Relaxed structures: Ti2Co3Ga

In Ti2Co3Ga, every Ga atom was replaced by Al or Zn. Each began in the structure of Ti2Co3Ga, and the atoms and the lattice relaxed within its symmetry.

Ti2Co3Ga (R-3m), relaxed in PBEsol (VASP):
{"group": "R-3m", "cell": {"a": 4.781, "c": 11.259}, "sites": [["Co", "9d", 0, 0.5, 0.5], ["Ga", "3a", 0, 0, 0], ["Ti", "6c", 0, 0, 0.3759]]}

Ti2Co3Ga (R-3m), relaxed in WC (GPAW):
{"group": "R-3m", "cell": {"a": 4.797, "c": 11.341}, "sites": [["Co", "9d", 0, 0.5, 0.5], ["Ga", "3a", 0, 0, 0], ["Ti", "6c", 0, 0, 0.3764]]}

Ti2Co3Ga (R-3m), relaxed in BEEF-vdW (VASP):
{"group": "R-3m", "cell": {"a": 4.856, "c": 11.426}, "sites": [["Co", "9d", 0, 0.5, 0.5], ["Ga", "3a", 0, 0, 0], ["Ti", "6c", 0, 0, 0.3755]]}

Ti2Co3Al (R-3m), relaxed in WC (GPAW):
{"group": "R-3m", "cell": {"a": 4.805, "c": 11.264}, "sites": [["Al", "3a", 0, 0, 0], ["Co", "9d", 0, 0.5, 0.5], ["Ti", "6c", 0, 0, 0.3761]]}

Ti2Co3Al (R-3m), relaxed in BEEF-vdW (VASP):
{"group": "R-3m", "cell": {"a": 4.864, "c": 11.35}, "sites": [["Al", "3a", 0, 0, 0], ["Co", "9d", 0, 0.5, 0.5], ["Ti", "6c", 0, 0, 0.3753]]}

Ti2Co3Zn (R-3m), relaxed in WC (GPAW):
{"group": "R-3m", "cell": {"a": 4.773, "c": 11.311}, "sites": [["Co", "9d", 0, 0.5, 0.5], ["Ti", "6c", 0, 0, 0.3756], ["Zn", "3a", 0, 0, 0]]}

Ti2Co3Zn (R-3m), relaxed in BEEF-vdW (VASP):
{"group": "R-3m", "cell": {"a": 4.841, "c": 11.454}, "sites": [["Co", "9d", 0, 0.5, 0.5], ["Ti", "6c", 0, 0, 0.3751], ["Zn", "3a", 0, 0, 0]]}

Ti2Co3Zn (R-3m), relaxed in r2SCAN (GPAW):
{"group": "R-3m", "cell": {"a": 4.8, "c": 11.286}, "sites": [["Co", "9d", 0, 0.5, 0.5], ["Ti", "6c", 0, 0, 0.375], ["Zn", "3a", 0, 0, 0]]}
